Relaxed structures: Pb5C4Ge

Hydrostatic pressure was applied to Pb5C4Ge. The atoms and the lattice relaxed at each pressure.

Pb5C4Ge (R3m), at 1.5 GPa, relaxed in LDA (VASP):
{"group": "R3m", "cell": {"a": 3.773, "c": 48.32}, "sites": [["C", "3a", 0, 0, 0.2024], ["C", "3a", 0, 0, 0.5976], ["C", "3a", 0, 0, 0.8072], ["C", "3a", 0, 0, 0.9931], ["Ge", "3a", 0, 0, 0.4027], ["Pb", "3a", 0, 0, 0.0394], ["Pb", "3a", 0, 0, 0.2494], ["Pb", "3a", 0, 0, 0.4592], ["Pb", "3a", 0, 0, 0.6444], ["Pb", "3a", 0, 0, 0.8545]]}

Pb5C4Ge (R3m), at 3 GPa, relaxed in LDA (VASP):
{"group": "R3m", "cell": {"a": 3.752, "c": 48.062}, "sites": [["C", "3a", 0, 0, 0.0069], ["C", "3a", 0, 0, 0.1929], ["C", "3a", 0, 0, 0.4024], ["C", "3a", 0, 0, 0.7976], ["Ge", "3a", 0, 0, 0.5971], ["Pb", "3a", 0, 0, 0.1455], ["Pb", "3a", 0, 0, 0.3556], ["Pb", "3a", 0, 0, 0.5408], ["Pb", "3a", 0, 0, 0.7506], ["Pb", "3a", 0, 0, 0.9605]]}

Pb5C4Ge (R3m), at 6 GPa, relaxed in LDA (VASP):
{"group": "R3m", "cell": {"a": 3.715, "c": 47.623}, "sites": [["C", "3a", 0, 0, 0.0068], ["C", "3a", 0, 0, 0.193], ["C", "3a", 0, 0, 0.4024], ["C", "3a", 0, 0, 0.7977], ["Ge", "3a", 0, 0, 0.5969], ["Pb", "3a", 0, 0, 0.1456], ["Pb", "3a", 0, 0, 0.3556], ["Pb", "3a", 0, 0, 0.541], ["Pb", "3a", 0, 0, 0.7506], ["Pb", "3a", 0, 0, 0.9604]]}
